TaNb3W2Mo6 (Immm)

The starting structure is a calculated one from the Alexandria database (agm004650276).

VASP relaxed the cell in r2SCAN, with PBE PAW potentials (Nb_sv, Mo_sv, Ta_pv, W_sv), a 450 eV cutoff, Gaussian smearing of 0.1 eV. That geometry also served for LDA (GPAW). A copy was also relaxed with PBEsol (VASP) and the machine-learned potential SevenNet-0.

Computing times, on virtual CPUs of a shared Intel Xeon server
Method | k-points | One run
r2SCAN (VASP) | 8×8×8 | not given
r2SCAN (GPAW) | 8×8×8 | 14 min on 8 CPUs
PBEsol (VASP) | 8×8×8 | not given
LDA (GPAW) | 8×8×8 | 6.5 min on 8 CPUs
LAK (VASP) | 8×8×8 | not given
SevenNet-0 | n/a | under 1 s on 1 CPU
One run is the wall time to compute the 12-atom cell from scratch, at fixed geometry with those k-points, plus any analysis of its bands, orbitals and charges, which differs between methods.

The density of states is a broadened average over interpolated bands, and can be 20% or more from the value at the Fermi level itself. The k-mesh alone can make changes of about 3% in the density of states, so its trend here is hardly resolved.

The crystal is orthorhombic (Immm). Its primitive cell in POSCAR format:
TaNb3W2Mo6
1.0
-2.2746 4.4974 4.8057
2.2746 -4.4974 4.8057
2.2746 4.4974 -4.8057
Nb Mo Ta W
3 6 1 2
Direct
0.5 0 0.5
0.1694 0.6694 0.5
0.8306 0.3306 0.5
0.7473 0.5 0.2473
0.2527 0.5 0.7527
0.417 0.1676 0.2494
0.583 0.8324 0.7506
0.9182 0.1676 0.7506
0.0818 0.8324 0.2494
0 0 0
0.3333 0.3333 0
0.6667 0.6667 0

Method | Formation energy (eV/atom) | Volume per atom (Å³) | Bulk modulus (GPa) | Density of states within 0.4 eV of E_F (states/eV per atom)
r2SCAN | −0.085 | 16.39 | n/a | 0.49
PBEsol | −0.087 | 16.03 | n/a | 0.51
SevenNet-0 | −0.172 | 16.67 | 246 | n/a
LDA | n/a | n/a | n/a | 0.53

It has no band gap in r2SCAN.

At 0 K, SevenNet-0 finds no imaginary vibration at the zone centre.